Relaxed structures: PdReTe4

Hydrostatic pressure was applied to PdReTe4. The atoms and the lattice relaxed at each pressure.

PdReTe4 (P-3m1), unstable to distortion according to a learned potential, relaxed in rev-vdW-DF2 (VASP):
{"group": "P-3m1", "cell": {"a": 3.945, "c": 11.243}, "sites": [["Pd", "1b", 0, 0, 0.5], ["Re", "1a", 0, 0, 0], ["Te", "2d", "1/3", "2/3", 0.1313], ["Te", "2d", "1/3", "2/3", 0.6271]]}

PdReTe4 (P-3m1), at 1.5 GPa, relaxed in rev-vdW-DF2 (VASP):
{"group": "P-3m1", "cell": {"a": 3.925, "c": 11.058}, "sites": [["Pd", "1b", 0, 0, 0.5], ["Re", "1a", 0, 0, 0], ["Te", "2d", "1/3", "2/3", 0.1336], ["Te", "2d", "1/3", "2/3", 0.6292]]}

PdReTe4 (P-3m1), at 3 GPa, relaxed in rev-vdW-DF2 (VASP):
{"group": "P-3m1", "cell": {"a": 3.906, "c": 10.918}, "sites": [["Pd", "1b", 0, 0, 0.5], ["Re", "1a", 0, 0, 0], ["Te", "2d", "1/3", "2/3", 0.1355], ["Te", "2d", "1/3", "2/3", 0.6307]]}

PdReTe4 (P-3m1), at 6 GPa, relaxed in rev-vdW-DF2 (VASP):
{"group": "P-3m1", "cell": {"a": 3.872, "c": 10.715}, "sites": [["Pd", "1b", 0, 0, 0.5], ["Re", "1a", 0, 0, 0], ["Te", "2d", "1/3", "2/3", 0.1384], ["Te", "2d", "1/3", "2/3", 0.633]]}
